Relaxed structures: ZrTe2

One point defect at a time was put into ZrTe2: Zr vacancy; Te interstitial; H interstitial. The perfect cell has 27 atoms. Its lattice was held, and the atoms relaxed.

A neutral Zr vacancy in ZrTe2 (P-3m1), 27-atom cell, relaxed in PBE+D3(BJ) (VASP):
{"group": "C2/m", "cell": {"a": 14.702, "b": 11.63, "c": 9.373, "beta": 107.07}, "sites": [["Te", "4i", 0.0284, 0.5, 0.7103], ["Te", "4i", 0.1449, 0, 0.5208], ["Te", "4i", 0.175, 0, 0.1477], ["Te", "8j", 0.0207, 0.1746, 0.8139], ["Te", "8j", 0.169, 0.3201, 0.5151], ["Te", "8j", 0.1805, 0.3409, 0.137], ["Zr", "4h", 0, 0.167, 0.5], ["Zr", "4i", 0.166, 0, 0.8402], ["Zr", "8j", 0.1733, 0.3337, 0.8254]]}

A neutral Te interstitial in ZrTe2 (P-3m1), 27-atom cell, relaxed in PBE+D3(BJ) (VASP):
{"group": "R-3m", "cell": {"a": 11.63, "c": 19.618}, "sites": [["Te", "3b", 0, 0, 0.5], ["Te", "18h", 0.0738, 0.5369, 0.2367], ["Te", "18h", 0.1056, 0.2111, 0.2461], ["Te", "18h", 0.111, 0.2221, 0.9065], ["Zr", "3a", 0, 0, 0], ["Zr", "6c", 0, 0, 0.3475], ["Zr", "18f", 0, 0.3339, 0]]}

A neutral H interstitial in ZrTe2 (P-3m1), 27-atom cell, relaxed in PBE+D3(BJ) (VASP):
{"group": "R3m", "cell": {"a": 11.63, "c": 19.618}, "sites": [["H", "3a", 0, 0, 0.1423], ["Te", "3a", 0, 0, 0.0112], ["Te", "3a", 0, 0, 0.3597], ["Te", "3a", 0, 0, 0.6915], ["Te", "9b", 0.1036, 0.5518, 0.8819], ["Te", "9b", 0.1055, 0.5527, 0.5415], ["Te", "9b", 0.1096, 0.5548, 0.2112], ["Te", "18c", 0.0035, 0.3366, 0.6933], ["Zr", "9b", 0.2025, 0.1012, 0.1185], ["Zr", "9b", 0.2216, 0.4433, 0.1188], ["Zr", "9b", 0.2222, 0.4444, 0.4511]]}
